Relaxed structures: Sr3AlN3

In Sr3AlN3, a fraction x of the Al atoms was replaced by In. Every composition used one cell of 14 atoms with 2 of these sites, and the atoms and the lattice relaxed.

Sr3AlN3 (P63/m), relaxed in PBEsol (VASP):
{"group": "P6_3/m", "cell": {"a": 7.552, "c": 5.333}, "sites": [["Al", "2c", "1/3", "2/3", 0.25], ["N", "6h", 0.1032, 0.4086, 0.25], ["Sr", "6h", 0.0735, 0.3587, 0.75]]}

Sr3InN3 (P63/m), relaxed in PBEsol (VASP):
{"group": "P6_3/m", "cell": {"a": 7.734, "c": 5.402}, "sites": [["In", "2c", "1/3", "2/3", 0.25], ["N", "6h", 0.0749, 0.3808, 0.25], ["Sr", "6h", 0.0692, 0.349, 0.75]]}
